Relaxed structures: MoNi5

Hydrostatic pressure was applied to MoNi5. The atoms and the lattice relaxed at each pressure.

MoNi5 (Cmmm), relaxed in LDA (VASP):
{"group": "Cmmm", "cell": {"a": 3.528, "b": 10.417, "c": 3.529}, "sites": [["Mo", "2a", 0, 0, 0], ["Ni", "2c", 0, 0.5, 0.5], ["Ni", "4i", 0, 0.3357, 0], ["Ni", "4j", 0, 0.1684, 0.5]]}

MoNi5 (Cmmm), relaxed in OFR2 (VASP):
{"group": "Cmmm", "cell": {"a": 3.557, "b": 10.516, "c": 3.567}, "sites": [["Mo", "2a", 0, 0, 0], ["Ni", "2c", 0, 0.5, 0.5], ["Ni", "4i", 0, 0.3358, 0], ["Ni", "4j", 0, 0.1683, 0.5]]}

MoNi5 (Cmmm), relaxed in r2SCAN+SOC (our DFT code):
{"group": "Cmmm", "cell": {"a": 3.566, "b": 10.539, "c": 3.578}, "sites": [["Mo", "2a", 0, 0, 0], ["Ni", "2c", 0, 0.5, 0.5], ["Ni", "4i", 0, 0.336, 0], ["Ni", "4j", 0, 0.1682, 0.5]]}

MoNi5 (Cmmm), at 2 GPa, relaxed in r2SCAN (our DFT code):
{"group": "Cmmm", "cell": {"a": 3.556, "b": 10.509, "c": 3.567}, "sites": [["Mo", "2a", 0, 0, 0], ["Ni", "2c", 0, 0.5, 0.5], ["Ni", "4i", 0, 0.3359, 0], ["Ni", "4j", 0, 0.1683, 0.5]]}

MoNi5 (Cmmm), at 2 GPa, relaxed in PBEsol (our DFT code):
{"group": "Cmmm", "cell": {"a": 3.546, "b": 10.492, "c": 3.553}, "sites": [["Mo", "2a", 0, 0, 0], ["Ni", "2c", 0, 0.5, 0.5], ["Ni", "4i", 0, 0.3358, 0], ["Ni", "4j", 0, 0.1682, 0.5]]}

MoNi5 (Cmmm), at 2 GPa, relaxed in r2SCAN+SOC (our DFT code):
{"group": "Cmmm", "cell": {"a": 3.557, "b": 10.51, "c": 3.568}, "sites": [["Mo", "2a", 0, 0, 0], ["Ni", "2c", 0, 0.5, 0.5], ["Ni", "4i", 0, 0.3358, 0], ["Ni", "4j", 0, 0.1683, 0.5]]}

MoNi5 (Cmmm), at 2 GPa, relaxed in HSE06 (our DFT code):
{"group": "Cmmm", "cell": {"a": 3.544, "b": 10.507, "c": 3.563}, "sites": [["Mo", "2a", 0, 0, 0], ["Ni", "2c", 0, 0.5, 0.5], ["Ni", "4i", 0, 0.3382, 0], ["Ni", "4j", 0, 0.1669, 0.5]]}

MoNi5 (Cmmm), at 4 GPa, relaxed in r2SCAN (our DFT code):
{"group": "Cmmm", "cell": {"a": 3.547, "b": 10.481, "c": 3.558}, "sites": [["Mo", "2a", 0, 0, 0], ["Ni", "2c", 0, 0.5, 0.5], ["Ni", "4i", 0, 0.3357, 0], ["Ni", "4j", 0, 0.1684, 0.5]]}

MoNi5 (Cmmm), at 4 GPa, relaxed in PBEsol (our DFT code):
{"group": "Cmmm", "cell": {"a": 3.537, "b": 10.465, "c": 3.544}, "sites": [["Mo", "2a", 0, 0, 0], ["Ni", "2c", 0, 0.5, 0.5], ["Ni", "4i", 0, 0.3357, 0], ["Ni", "4j", 0, 0.1683, 0.5]]}

MoNi5 (Cmmm), at 4 GPa, relaxed in r2SCAN+SOC (our DFT code):
{"group": "Cmmm", "cell": {"a": 3.548, "b": 10.482, "c": 3.558}, "sites": [["Mo", "2a", 0, 0, 0], ["Ni", "2c", 0, 0.5, 0.5], ["Ni", "4i", 0, 0.3357, 0], ["Ni", "4j", 0, 0.1684, 0.5]]}

MoNi5 (Cmmm), at 4 GPa, relaxed in HSE06 (our DFT code):
{"group": "Cmmm", "cell": {"a": 3.535, "b": 10.477, "c": 3.553}, "sites": [["Mo", "2a", 0, 0, 0], ["Ni", "2c", 0, 0.5, 0.5], ["Ni", "4i", 0, 0.3379, 0], ["Ni", "4j", 0, 0.1671, 0.5]]}

MoNi5 (Cmmm), at 8 GPa, relaxed in r2SCAN (our DFT code):
{"group": "Cmmm", "cell": {"a": 3.53, "b": 10.429, "c": 3.54}, "sites": [["Mo", "2a", 0, 0, 0], ["Ni", "2c", 0, 0.5, 0.5], ["Ni", "4i", 0, 0.3354, 0], ["Ni", "4j", 0, 0.1686, 0.5]]}

MoNi5 (Cmmm), at 8 GPa, relaxed in PBEsol (our DFT code):
{"group": "Cmmm", "cell": {"a": 3.52, "b": 10.413, "c": 3.526}, "sites": [["Mo", "2a", 0, 0, 0], ["Ni", "2c", 0, 0.5, 0.5], ["Ni", "4i", 0, 0.3354, 0], ["Ni", "4j", 0, 0.1685, 0.5]]}

MoNi5 (Cmmm), at 8 GPa, relaxed in LDA (VASP):
{"group": "Cmmm", "cell": {"a": 3.495, "b": 10.319, "c": 3.495}, "sites": [["Mo", "2a", 0, 0, 0], ["Ni", "2c", 0, 0.5, 0.5], ["Ni", "4i", 0, 0.3351, 0], ["Ni", "4j", 0, 0.1688, 0.5]]}

MoNi5 (Cmmm), at 8 GPa, relaxed in OFR2 (VASP):
{"group": "Cmmm", "cell": {"a": 3.52, "b": 10.409, "c": 3.53}, "sites": [["Mo", "2a", 0, 0, 0], ["Ni", "2c", 0, 0.5, 0.5], ["Ni", "4i", 0, 0.3352, 0], ["Ni", "4j", 0, 0.1687, 0.5]]}

MoNi5 (Cmmm), at 8 GPa, relaxed in r2SCAN+SOC (our DFT code):
{"group": "Cmmm", "cell": {"a": 3.53, "b": 10.43, "c": 3.54}, "sites": [["Mo", "2a", 0, 0, 0], ["Ni", "2c", 0, 0.5, 0.5], ["Ni", "4i", 0, 0.3353, 0], ["Ni", "4j", 0, 0.1686, 0.5]]}

MoNi5 (Cmmm), at 8 GPa, relaxed in HSE06 (our DFT code):
{"group": "Cmmm", "cell": {"a": 3.518, "b": 10.421, "c": 3.535}, "sites": [["Mo", "2a", 0, 0, 0], ["Ni", "2c", 0, 0.5, 0.5], ["Ni", "4i", 0, 0.3375, 0], ["Ni", "4j", 0, 0.1673, 0.5]]}
